Relaxed structures: InGaPAs

The amount of Si in InGaPAs was varied, by putting it in place of one P atom (next to 2 Ga and 2 In) in cells of 36 and 24 atoms. In each cell the atoms and the lattice relaxed.

Si substituting for P (next to 2 Ga and 2 In) in InGaPAs (Cm), 11.1% Si, relaxed in PBE:
36
Lattice="6.8584 -6.182 -0.0061 6.8584 6.182 -0.0061 -4.9973 0 10.6418" pbc="T T T"
P 6.291 -4.126 1.287
P 6.291 0.005 1.287
P 6.336 4.121 1.302
In 3.775 0.016 1.685
In 10.634 2.044 1.679
In 3.796 4.121 1.656
As 3.188 -2.061 3.236
As 10.031 -0.019 3.235
As 3.173 2.079 3.241
In 7.413 -4.123 3.57
In 7.413 0.002 3.57
In 7.434 4.121 3.589
As 6.732 -2.061 5.05
As -0.134 0 5.064
As 6.724 2.061 5.058
Ga 4.284 -2.061 5.494
Ga 11.124 0.001 5.481
Ga 4.266 2.06 5.488
P 3.677 -4.127 6.68
P 3.677 0.006 6.68
P 3.656 4.121 6.688
Ga 1.292 -4.112 7.101
Ga 1.292 -0.009 7.101
Ga 1.265 4.121 7.106
As 0.548 -2.061 8.323
As 7.426 0.017 8.301
As 0.567 2.044 8.307
Ga 4.942 -4.121 8.777
Ga 4.942 -0.001 8.777
Ga 4.935 4.121 8.762
Si 4.471 -2.061 9.99
P -2.39 -0.011 9.997
P 4.468 2.072 9.991
In 1.975 -2.061 10.576
In -4.904 0.001 10.572
In 1.954 2.06 10.566

Si substituting for P (next to 2 Ga and 2 In) in InGaPAs (Cm), 16.7% Si, relaxed in PBE:
24
Lattice="6.8474 -2.0505 -0.0114 0.0088 8.2311 0.0016 1.849 -2.0538 10.6841" pbc="T T T"
P 6.305 0.003 1.309
P 6.297 4.111 1.294
In 3.756 0 1.667
In 3.772 4.114 1.677
As 3.184 2.052 3.255
As 3.191 6.177 3.267
In 7.417 0.007 3.591
In 7.417 4.12 3.58
As 6.716 -2.054 5.08
As 6.722 2.065 5.081
Ga 4.265 -2.053 5.525
Ga 4.264 2.07 5.501
P 3.658 0.025 6.705
P 3.674 4.11 6.708
Ga 1.273 0.006 7.142
Ga 1.295 4.132 7.129
As 7.405 0.03 8.335
As 7.407 4.121 8.354
Ga 4.919 0.009 8.803
Ga 4.906 4.127 8.809
Si 4.467 -2.046 10.029
P 4.458 2.067 10.028
In 1.94 -2.057 10.629
In 1.944 2.05 10.612
